Monoclinic Sc2In4TeS7 from first principles

This crystal was built from ScIn2Se4 (R-3m) by replacing Se by Te, then replacing 87.5% of the Te by S in an ordered pattern.

r2SCAN+D3(BJ): meta-GGA DFT (VASP), gave the structure
rev-vdW-DF2: plane-wave DFT (VASP), relaxed for itself
GAM: plane-wave DFT (VASP), at the r2SCAN+D3(BJ) geometry

Computing times, on virtual CPUs of a shared Intel Xeon server
Method | k-points | One run
r2SCAN+D3(BJ) (VASP) | 7×4×2 | not given
r2SCAN+D3(BJ) (GPAW) | 7×4×2 | 5.6 min on 8 CPUs
rev-vdW-DF2 (VASP) | 7×4×2 | not given
GAM (VASP) | 7×4×2 | not given
One run is the wall time to compute the 14-atom cell from scratch, at fixed geometry with those k-points, plus any analysis of its bands, orbitals and charges, which differs between methods.

The formation energy's elemental references include the S8 molecule. GAM is a nonseparable gradient functional of the Minnesota family, made for molecules, including those with transition metals. The density of states is a broadened average over interpolated bands, and can be 20% or more from the value at the Fermi level itself. The k-mesh alone changes the proportions of a cell here by 1.6%, so axial ratios and single lattice constants are uncertain by about that much.

Property | r2SCAN+D3(BJ) | rev-vdW-DF2 | GAM
Formation energy (eV/atom) | −1.136 | −0.990 | n/a
Volume per atom (Å³) | 25.61 | 25.73 | n/a
Density of states within 0.4 eV of E_F (states/eV per atom) | 0.41 | 0.45 | 0.46

It has no band gap in r2SCAN+D3(BJ), and the states at the Fermi level are mainly Sc d and In s.

The crystal is monoclinic (Pm). Its primitive cell in extended XYZ format, in Å:
14
Lattice="-1.97 -3.4122 0 -5.843 3.3735 0.088 2.0963 -1.2103 -13.52" pbc="T T T"
Sc -3.71 2.142 -13.43
Sc -3.82 -0.069 -0.017
S -3.961 2.287 -8.689
S 0.118 -0.068 -4.989
S -3.809 -0.076 -4.879
S -3.871 2.235 -1.337
S -1.889 -1.184 -1.38
S 0.199 -0.115 -12.246
S -3.669 -0.157 -12.096
Te -1.977 -1.133 -7.931
In -3.783 2.184 -3.805
In -1.808 -1.231 -3.867
In -0.166 0.096 -9.711
In -3.897 -0.025 -9.602